Monoclinic Sc2YAl2N5 from first principles

Sc2YAl2N5 was derived from Sc2InAl2N5 (C2/m; itself made from ScN by substitution) by replacing In by Y.

Method
The geometry is from PBE (Quantum ESPRESSO, 80 Ry cutoff) under symmetry constraints. Single-point runs followed with mBJ (VASP). Values from the machine-learned potential PET-MAD-S 1.6+D3(BJ) follow a separate relaxation.

Computing times, on virtual CPUs of a shared server
Method | k-points | One run
PBE (Quantum ESPRESSO) | 9×9×9 | 3 min on 16 CPUs
mBJ (VASP) | 9×9×9 | not given
PET-MAD-S 1.6+D3(BJ) | n/a | under 1 s on 1 CPU
One run is the wall time to compute the 10-atom cell from scratch, at fixed geometry with those k-points, plus any analysis of its bands, orbitals and charges, which differs between methods.

Structure
The crystal is monoclinic (C2/m). Its primitive cell in POSCAR format:
Sc2YAl2N5
1.0
0 -3.1115 0
-5.1839 1.5557 -0.0655
-1.4955 1.5557 -6.8547
N Al Sc Y
5 2 2 1
Direct
0.29 0.8823 0.6977
0.1141 0.3377 0.8906
0.8859 0.6623 0.1094
0.71 0.1177 0.3023
0.5 0.5 0.5
0.6974 0.5954 0.7995
0.3026 0.4046 0.2005
0.1019 0.7962 0.4075
0.8981 0.2038 0.5925
0.5 0 0

Properties
Band gap (eV): PBE gives 0.65, mBJ gives 1.57
Formation energy (eV/atom): PBE gives −1.453, PET-MAD-S 1.6+D3(BJ) gives −1.803
Volume per atom (Å³): PBE gives 11.03, PET-MAD-S 1.6+D3(BJ) gives 10.71
Bulk modulus (GPa): PET-MAD-S 1.6+D3(BJ) gives 199
Harmonic-mean electron mass (m_e): mBJ gives 0.437
Harmonic-mean hole mass (m_e): PBE gives 0.42, mBJ gives 0.50

In PBE the gap is indirect; the valence edge is mainly N p; the conduction edge is mainly Sc d and Y d.

Stability
At 0 K, PET-MAD-S 1.6+D3(BJ) finds it unstable, with imaginary vibration at the zone centre (down to 110i cm⁻¹).